Relaxed structures: ScCu2Ga

Films of ScCu2Ga with (110) faces were cut to different thicknesses. Each has the bulk's composition, and bare surfaces. The in-plane lattice was held at the bulk's, and all atoms relaxed.

ScCu2Ga (Fm-3m), relaxed in r2SCAN+SOC:
{"group": "Fm-3m", "cell": {"a": 6.132}, "sites": [["Cu", "8c", 0.25, 0.25, 0.25], ["Ga", "4b", 0, 0, 0.5], ["Sc", "4a", 0, 0, 0]]}

The (110) surface of ScCu2Ga (Fm-3m), 4.3 Å film, relaxed in r2SCAN:
8
Lattice="4.3356 0 0 0 6.1315 0 0 0 15.1551" pbc="T T F"
Sc 2.168 3.066 6.266
Cu 0 1.311 6.594
Cu 0 4.821 6.594
Ga 2.168 0 6.761
Ga 0 3.066 8.394
Cu 2.168 1.755 8.562
Cu 2.168 4.376 8.562
Sc 0 0 8.889

The (110) surface of ScCu2Ga (Fm-3m), 4.3 Å film, relaxed in PBEsol:
8
Lattice="4.3108 0 0 0 6.0963 0 0 0 15.1551" pbc="T T F"
Sc 2.155 3.048 6.275
Cu 0 1.309 6.597
Cu 0 4.788 6.597
Ga 2.155 0 6.755
Ga 0 3.048 8.4
Cu 2.155 1.739 8.558
Cu 2.155 4.357 8.558
Sc 0 0 8.88

The (110) surface of ScCu2Ga (Fm-3m), 4.3 Å film, relaxed in r2SCAN+SOC:
8
Lattice="4.3356 0 0 0 6.1315 0 0 0 15.1551" pbc="T T F"
Sc 2.168 3.066 6.267
Cu 0 1.31 6.593
Cu 0 4.821 6.593
Ga 2.168 0 6.761
Ga 0 3.066 8.394
Cu 2.168 1.755 8.562
Cu 2.168 4.376 8.562
Sc 0 0 8.888

The (110) surface of ScCu2Ga (Fm-3m), 6.5 Å film, relaxed in r2SCAN:
12
Lattice="4.3356 0 0 0 6.1315 0 0 0 17.3102" pbc="T T F"
Sc 2.168 3.066 6.35
Cu 0 1.418 6.475
Cu 0 4.713 6.475
Ga 2.168 0 6.657
Sc 0 0 8.655
Cu 2.168 1.711 8.655
Ga 0 3.066 8.655
Cu 2.168 4.421 8.655
Ga 2.168 0 10.653
Cu 0 1.418 10.836
Cu 0 4.713 10.836
Sc 2.168 3.066 10.96

The (110) surface of ScCu2Ga (Fm-3m), 6.5 Å film, relaxed in PBEsol:
12
Lattice="4.3108 0 0 0 6.0963 0 0 0 17.3102" pbc="T T F"
Sc 2.155 3.048 6.364
Cu 0 1.416 6.493
Cu 0 4.681 6.493
Ga 2.155 0 6.668
Sc 0 0 8.655
Cu 2.155 1.699 8.655
Ga 0 3.048 8.655
Cu 2.155 4.397 8.655
Ga 2.155 0 10.642
Cu 0 1.416 10.817
Cu 0 4.681 10.817
Sc 2.155 3.048 10.946

The (110) surface of ScCu2Ga (Fm-3m), 6.5 Å film, relaxed in r2SCAN+SOC:
12
Lattice="4.3356 0 0 0 6.1315 0 0 0 17.3102" pbc="T T F"
Sc 2.168 3.066 6.352
Cu 0 1.415 6.474
Cu 0 4.716 6.474
Ga 2.168 0 6.654
Sc 0 0 8.655
Cu 2.168 1.709 8.655
Ga 0 3.066 8.655
Cu 2.168 4.422 8.655
Ga 2.168 0 10.656
Cu 0 1.415 10.837
Cu 0 4.716 10.837
Sc 2.168 3.066 10.959

The (110) surface of ScCu2Ga (Fm-3m), 8.6 Å film, relaxed in r2SCAN:
16
Lattice="4.3356 0 0 0 6.1315 0 0 0 19.4653" pbc="T T F"
Sc 2.168 3.066 6.237
Ga 2.168 0 6.516
Cu 0 1.408 6.547
Cu 0 4.724 6.547
Cu 2.168 1.634 8.462
Cu 2.168 4.498 8.462
Ga 0 3.066 8.636
Sc 0 0 8.772
Sc 2.168 3.066 10.694
Ga 2.168 0 10.83
Cu 0 1.432 11.003
Cu 0 4.699 11.003
Cu 2.168 1.658 12.919
Ga 0 3.066 12.949
Cu 2.168 4.473 12.919
Sc 0 0 13.228

The (110) surface of ScCu2Ga (Fm-3m), 8.6 Å film, relaxed in PBEsol:
16
Lattice="4.3108 0 0 0 6.0963 0 0 0 19.4653" pbc="T T F"
Sc 2.155 3.048 6.256
Ga 2.155 0 6.526
Cu 0 1.407 6.574
Cu 0 4.689 6.574
Cu 2.155 1.624 8.468
Cu 2.155 4.473 8.468
Ga 0 3.048 8.66
Sc 0 0 8.778
Sc 2.155 3.048 10.687
Ga 2.155 0 10.805
Cu 0 1.424 10.997
Cu 0 4.672 10.997
Cu 2.155 1.641 12.891
Ga 0 3.048 12.939
Cu 2.155 4.455 12.891
Sc 0 0 13.209

The (110) surface of ScCu2Ga (Fm-3m), 8.6 Å film, relaxed in r2SCAN+SOC:
16
Lattice="4.3356 0 0 0 6.1315 0 0 0 19.4653" pbc="T T F"
Sc 2.168 3.066 6.237
Ga 2.168 0 6.516
Cu 0 1.407 6.547
Cu 0 4.725 6.547
Cu 2.168 1.634 8.462
Cu 2.168 4.498 8.462
Ga 0 3.066 8.635
Sc 0 0 8.772
Sc 2.168 3.066 10.694
Ga 2.168 0 10.83
Cu 0 1.432 11.004
Cu 0 4.7 11.004
Cu 2.168 1.659 12.918
Ga 0 3.066 12.949
Cu 2.168 4.473 12.918
Sc 0 0 13.228

The (110) surface of ScCu2Ga (Fm-3m), 10.8 Å film, relaxed in r2SCAN:
20
Lattice="4.3356 0 0 0 6.1315 0 0 0 21.6205" pbc="T T F"
Sc 2.168 3.066 6.303
Cu 0 1.406 6.521
Cu 0 4.726 6.521
Ga 2.168 0 6.581
Cu 2.168 1.637 8.565
Ga 0 3.066 8.597
Cu 2.168 4.494 8.565
Sc 0 0 8.716
Ga 2.168 0 10.81
Cu 0 1.592 10.81
Sc 2.168 3.066 10.81
Cu 0 4.539 10.81
Sc 0 0 12.905
Ga 0 3.066 13.023
Cu 2.168 1.637 13.056
Cu 2.168 4.494 13.056
Ga 2.168 0 15.04
Cu 0 1.406 15.099
Cu 0 4.726 15.099
Sc 2.168 3.066 15.318

The (110) surface of ScCu2Ga (Fm-3m), 10.8 Å film, relaxed in PBEsol:
20
Lattice="4.3108 0 0 0 6.0963 0 0 0 21.6205" pbc="T T F"
Sc 2.155 3.048 6.324
Ga 2.155 0 6.602
Cu 0 1.406 6.554
Cu 0 4.69 6.554
Cu 2.155 1.628 8.576
Ga 0 3.048 8.611
Cu 2.155 4.469 8.576
Sc 0 0 8.732
Ga 2.155 0 10.81
Cu 0 1.585 10.81
Sc 2.155 3.048 10.81
Cu 0 4.511 10.81
Sc 0 0 12.889
Cu 2.155 1.628 13.044
Ga 0 3.048 13.009
Cu 2.155 4.469 13.044
Ga 2.155 0 15.018
Cu 0 1.406 15.066
Cu 0 4.69 15.066
Sc 2.155 3.048 15.297

The (110) surface of ScCu2Ga (Fm-3m), 10.8 Å film, relaxed in r2SCAN+SOC:
20
Lattice="4.3356 0 0 0 6.1315 0 0 0 21.6205" pbc="T T F"
Sc 2.168 3.066 6.303
Cu 0 1.404 6.521
Cu 0 4.727 6.521
Ga 2.168 0 6.581
Cu 2.168 1.637 8.565
Ga 0 3.066 8.595
Cu 2.168 4.495 8.565
Sc 0 0 8.717
Ga 2.168 0 10.81
Cu 0 1.594 10.81
Sc 2.168 3.066 10.81
Cu 0 4.538 10.81
Sc 0 0 12.904
Ga 0 3.066 13.026
Cu 2.168 1.637 13.055
Cu 2.168 4.495 13.055
Ga 2.168 0 15.04
Cu 0 1.404 15.099
Cu 0 4.727 15.099
Sc 2.168 3.066 15.317
